Relaxed structures: SiO2

One point defect at a time was put into SiO2: O vacancy (site 8 of 14); O vacancy (site 13 of 14). The perfect cell has 36 atoms. Its lattice was held, and the atoms relaxed.

SiO2 (Cm), relaxed in PBE (VASP):
{"group": "Cm", "cell": {"a": 10.472, "b": 15.25, "c": 9.028, "beta": 105.36}, "sites": [["O", "2a", 0.1202, 0, 0.2729], ["O", "2a", 0.2372, 0, 0.7049], ["O", "2a", 0.2554, 0.5, 0.2955], ["O", "2a", 0.3772, 0.5, 0.7327], ["O", "4b", 0.005, 0.2762, 0.9929], ["O", "4b", 0.0552, 0.1214, 0.7113], ["O", "4b", 0.1494, 0.163, 0.1955], ["O", "4b", 0.1799, 0.124, 0.489], ["O", "4b", 0.1867, 0.3352, 0.2302], ["O", "4b", 0.2586, 0.2483, 0.0098], ["O", "4b", 0.3094, 0.1638, 0.7733], ["O", "4b", 0.315, 0.3776, 0.514], ["O", "4b", 0.3443, 0.3365, 0.8061], ["O", "4b", 0.4399, 0.3798, 0.292], ["Si", "4b", 0.0971, 0.1018, 0.3132], ["Si", "4b", 0.1496, 0.2556, 0.1064], ["Si", "4b", 0.1948, 0.1022, 0.6695], ["Si", "4b", 0.2999, 0.3983, 0.3331], ["Si", "4b", 0.3541, 0.2432, 0.8961], ["Si", "4b", 0.3983, 0.3982, 0.6902]]}

A neutral O vacancy (site 8 of 14) in SiO2 (Cm), 36-atom cell, relaxed in PBE (VASP):
35
Lattice="-2.3938 0 8.7048 5.2362 -7.6248 0.0017 5.2362 7.6248 0.0017" pbc="T T T"
O 2.638 -3.68 0.147
O 5.273 -3.321 0.082
Si 6.614 -3.725 0.924
Si 6.458 3.728 0.934
O 6.355 -5.138 1.701
O 5.96 5.071 1.729
O 7.029 -2.532 1.963
O 6.611 2.493 1.996
O 0.333 -0.018 2.299
O 3.904 -5.564 2.588
O 7.45 0.013 2.592
Si 5.457 -6.057 2.69
Si 5.147 6.07 2.74
Si 7.944 -1.536 2.886
Si 7.607 1.608 2.926
O 0.752 1.783 4.208
O 0.451 -1.875 4.267
O 7.579 -1.878 4.456
O 7.267 1.905 4.503
Si 0.463 1.501 5.782
Si 0.406 -1.574 5.877
Si 2.514 -6.061 6.031
Si 2.559 6.087 6.037
O 4.13 -5.84 6.141
O 0.86 -0.034 6.15
O 7.38 0.007 6.363
O 4.122 5.83 6.43
O 1.433 2.482 6.616
O 1.397 -2.55 6.712
O 1.649 5.115 6.961
O 1.761 -5.12 7.128
Si 1.562 3.667 7.71
Si 1.562 -3.676 7.885
O 2.903 3.349 8.568
O 0.241 3.672 8.637

A neutral O vacancy (site 13 of 14) in SiO2 (Cm), 36-atom cell, relaxed in PBE (VASP):
{"group": "Cm", "cell": {"a": 10.472, "b": 15.25, "c": 9.028, "beta": 105.36}, "sites": [["O", "2a", 0.2364, 0, 0.7279], ["O", "2a", 0.2366, 0.5, 0.2881], ["O", "2a", 0.3891, 0.5, 0.7375], ["O", "4b", 0.0019, 0.2714, 0.0049], ["O", "4b", 0.0563, 0.127, 0.7061], ["O", "4b", 0.1475, 0.1497, 0.194], ["O", "4b", 0.1825, 0.1071, 0.4864], ["O", "4b", 0.1969, 0.3255, 0.2353], ["O", "4b", 0.2502, 0.2412, 0.0024], ["O", "4b", 0.3129, 0.1653, 0.7669], ["O", "4b", 0.315, 0.3817, 0.5128], ["O", "4b", 0.3447, 0.3369, 0.806], ["O", "4b", 0.4398, 0.3947, 0.2902], ["Si", "4b", 0.0971, 0.0821, 0.3099], ["Si", "4b", 0.149, 0.2461, 0.1107], ["Si", "4b", 0.1969, 0.1004, 0.6712], ["Si", "4b", 0.2963, 0.4004, 0.33], ["Si", "4b", 0.3527, 0.2431, 0.8958], ["Si", "4b", 0.4012, 0.3977, 0.6897]]}
